Relaxed structures: FePd

The crystal structure of FePd at 1.5 GPa was changed from CsCl type to P4/mmm or CuPt type. The composition was held, and the atoms and the lattice relaxed at 1.5 GPa within each structure's symmetry.

FePd (Pm-3m), at 1.5 GPa, spin-polarized, not the ground state, relaxed in AM05 (VASP):
{"group": "Pm-3m", "cell": {"a": 2.987}, "sites": [["Fe", "1a", 0, 0, 0], ["Pd", "1b", 0.5, 0.5, 0.5]]}

FePd (P4/mmm), at 1.5 GPa, spin-polarized, relaxed in PBEsol (our DFT code):
{"group": "P4/mmm", "cell": {"a": 2.656, "c": 3.709}, "sites": [["Fe", "1a", 0, 0, 0], ["Pd", "1d", 0.5, 0.5, 0.5]]}

FePd (P4/mmm), at 1.5 GPa, spin-polarized, relaxed in AM05 (VASP):
{"group": "P4/mmm", "cell": {"a": 2.652, "c": 3.703}, "sites": [["Fe", "1a", 0, 0, 0], ["Pd", "1d", 0.5, 0.5, 0.5]]}

FePd (R-3m), at 1.5 GPa, spin-polarized, relaxed in PBEsol (our DFT code):
{"group": "R-3m", "cell": {"a": 2.665, "c": 12.842}, "sites": [["Fe", "3a", 0, 0, 0], ["Pd", "3b", 0, 0, 0.5]]}

FePd (R-3m), at 1.5 GPa, spin-polarized, relaxed in AM05 (VASP):
{"group": "R-3m", "cell": {"a": 2.659, "c": 12.833}, "sites": [["Fe", "3a", 0, 0, 0], ["Pd", "3b", 0, 0, 0.5]]}
